Crystal record: NaBiRu2O6 (P4/mmm)

This crystal was modelled from KBiRu2O6 (P4/mmm; itself made from SrRuO3 by substitution) by replacing K by Na.

Method
r2SCAN: meta-GGA DFT (VASP), gave the structure
PBE: plane-wave DFT (Quantum ESPRESSO), relaxed for itself
MACE-MPA-0: machine-learned potential, relaxed for itself
revPBE: plane-wave DFT (VASP), at the r2SCAN geometry

Computing times, on virtual CPUs of a shared server
Method | k-points | One run
r2SCAN (VASP) | 8×8×4 | not given
PBE (Quantum ESPRESSO) | 8×8×4 | 2.5 min on 2 CPUs
revPBE (VASP) | 8×8×4 | not given
MACE-MPA-0 | n/a | under 1 s on 1 CPU
One run is the wall time to compute the 10-atom cell from scratch, at fixed geometry with those k-points, plus any analysis of its bands, orbitals and charges, which differs between methods.

A machine-learned potential finds that this structure, once disturbed, distorts and gains at least 79 meV per atom. The density of states is a broadened average over interpolated bands, and can be 20% or more from the value at the Fermi level itself.

Structure
{"space_group": "P4/mmm (No. 123)", "abc_angstrom": [3.975, 3.975, 7.515], "angles": [90, 90, 90], "sites": [["O", "1a", 0, 0, 0], ["O", "4i", 0, 0.5, 0.2199], ["O", "1b", 0, 0, 0.5], ["Na", "1d", 0.5, 0.5, 0.5], ["Ru", "2g", 0, 0, 0.256], ["Bi", "1c", 0.5, 0.5, 0]]}

Properties
Formation energy (eV/atom): r2SCAN gives −1.197, PBE gives −1.023, MACE-MPA-0 gives −1.158
Volume per atom (Å³): r2SCAN gives 11.87, PBE gives 12.13, MACE-MPA-0 gives 12.37
Bulk modulus (GPa): MACE-MPA-0 gives 162
Density of states at E_F (states/eV per atom): r2SCAN gives 0.47, PBE gives 0.56, revPBE gives 0.53

It has no band gap in r2SCAN, and the states at the Fermi level are mainly Ru d and O p.

Stability
At 0 K, MACE-MPA-0 finds it unstable, with imaginary vibration at the zone centre (down to 136i cm⁻¹).